Crystal record: TiYAl2O6 (P4/mmm)

This crystal was derived from LaYAl2O6 (P4/mmm; itself made from LaAlO3 by substitution) by replacing La by Ti.

How was it computed?
PBE: plane-wave DFT, gave the structure
MACE-MPA-0: machine-learned potential, relaxed for itself
r2SCAN: meta-GGA DFT, at the PBE geometry

Computing times, on virtual CPUs of a shared Intel Xeon (Granite Rapids) server
Method | k-points | One run
PBE | 8×8×4 | 62 s on 1 CPU
r2SCAN | 8×8×4 | 2.8 min on 1 CPU
MACE-MPA-0 | n/a | under 1 s on 1 CPU
One run is the wall time to compute the 10-atom cell from scratch, at fixed geometry with those k-points, plus any analysis of its bands, orbitals and charges, which differs between methods.

A machine-learned potential finds that this structure, once disturbed, distorts and gains at least 272 meV per atom. PBE often misses the gap of magnetic compounds like this one. Bulk TiYAl2O6 was computed with parallel spins. At its relaxed geometry under PBE, the lower of two antiparallel starts ends within 15 meV per magnetic atom, so the true order is left open.

Where are the atoms?
The crystal is tetragonal (P4/mmm). Its primitive cell in POSCAR format:
TiYAl2O6
1.0
3.6834 0 0
0 3.6834 0
0 0 7.2955
O Al Y Ti
6 2 1 1
Direct
0.5 0 0.7441
0 0.5 0.7441
0 0 0
0.5 0 0.2559
0 0.5 0.2559
0 0 0.5
0 0 0.7448
0 0 0.2552
0.5 0.5 0
0.5 0.5 0.5

What does the calculation predict?
Method | Formation energy (eV/atom) | Spin moment per atom (μB) | Volume per atom (Å³) | Bulk modulus (GPa)
PBE | −2.689 | 0.10 | 9.90 | n/a
MACE-MPA-0 | −2.863 | n/a | 9.94 | 206
r2SCAN | n/a | 0.10 | n/a | n/a

It has no band gap in PBE, and the states at the Fermi level are mainly Ti d.

What is known of its stability?
At 0 K, MACE-MPA-0 finds it unstable, with imaginary vibration at the zone centre (down to 284i cm⁻¹).